Orthorhombic RbCoTa2O7 from first principles

The starting structure is that of CsBiNb2O7 (Pmc21), with Bi replaced by Co, Cs replaced by Rb, and Nb replaced by Ta.

Method
VASP relaxed the atoms and the lattice in PBE+U, with PBE PAW potentials (O, Co, Rb_sv, Ta_pv), a 520 eV cutoff, Gaussian smearing of 0.05 eV, U = 3.32 eV on Co d and 2×5×4 k-points along the computed cell's own vectors. r2SCAN was run once at that geometry, with no U, from the same starting spins. The spins are collinear and spin–orbit coupling is left out, so no moment has an orbital part. An atom's moment is the part within a sphere round it, so the atoms' moments needn't add up to the cell's. In a test, such moments on V to Ni lay typically 0.2 to 0.4 μB from measured ordered moments. In a test, a search of spin orders like the one below ended with antiparallel spins for three in four known antiferromagnets, and with parallel ones for seven in eight ferromagnets.

Computing times, on virtual CPUs of a shared server
Method | k-points | Work | Runs | Total CPU time
PBE+U (VASP) | 2×5×4 | 1 cell of 22 atoms, relaxed | 40 | 23 h
r2SCAN (VASP) | 2×5×4 | 1 cell of 22 atoms, fixed geometry | 1 | 2.3 h
A total includes any relaxation, mostly from another method's geometry, and further runs for band edges, spin states, other properties or references, whose cells and meshes can differ.

The atoms moved far, or the cell changed much in shape, as it relaxed. So its bonds may not be those of the starting structure. The PBE+U formation energy is against the pure elements, each relaxed by the same method but with no U on Co. It includes the fitted corrections of Wang et al. (2021) that the Materials Project uses: −0.687 eV for each O and −1.638 eV for each Co. In a test on known compounds, such values lay typically 0.05 eV per atom from measured enthalpies, and over 0.18 in one case of ten. It doesn't show whether the crystal is stable against other compounds.

Results
Property | Method and value
Net spin moment of the 22-atom cell | PBE+U gives 4.00 μB, r2SCAN gives 4.00 μB
Formation energy | PBE+U gives −2.717 eV/atom
Volume | PBE+U gives 16.30 Å³ per atom

In PBE+U the state given has parallel spins, and a gap at the computed k-points. Its spins started with sizes of 0.6 μB on Co. The crystal was first relaxed from a start with parallel spins, and one other pattern of signs was then tried at that geometry. The first state is the one given. The other had antiparallel spins that cancel, and lay 17 meV per atom of Co above it. An order that wasn't tried may lie lower. The same was done from high starting moments on Co, which ended 78 meV per atom higher, with up to 3.0 μB on Co. The relaxation kept the symmetry of the atoms and their starting spins. Any distortions of under 0.02 Å were then averaged out. The crystal started in the space group Pmc21 and ended in Pmma.

Structure
The crystal is orthorhombic (Pmma). Its 22-atom cell in POSCAR format:
RbCoTa2O7
1.0
11.4574 0 0
0 5.5238 0
0 0 5.6672
O Co Rb Ta
14 2 2 4
Direct
0.8416 0.5 0.0325
0.805 0 0.0325
0.3631 0.7052 0.2825
0.195 0 0.0325
0.195 0 0.5325
0 0.7144 0.2825
0.6369 0.2948 0.7825
0.8416 0.5 0.5325
0 0.2856 0.7825
0.1584 0.5 0.5325
0.6369 0.7052 0.2825
0.3631 0.2948 0.7825
0.1584 0.5 0.0325
0.805 0 0.5325
0 0.5 0.0325
0 0.5 0.5325
0.5 0.258 0.2825
0.5 0.742 0.7825
0.7904 0.2359 0.7825
0.2096 0.7641 0.2825
0.7904 0.7641 0.2825
0.2096 0.2359 0.7825

Spin moments in μB, in the same order of atoms:
PBE+U: 0.04 0.00 0.00 0.00 0.00 0.00 0.00 0.04 0.00 0.04 0.00 0.00 0.04 0.00 1.87 1.87 0.00 0.00 0.00 0.00 0.00 0.00
r2SCAN: 0.07 0.01 0.00 0.01 0.01 0.03 0.00 0.07 0.03 0.07 0.00 0.00 0.07 0.01 1.79 1.79 0.00 0.00 0.00 0.00 0.00 0.00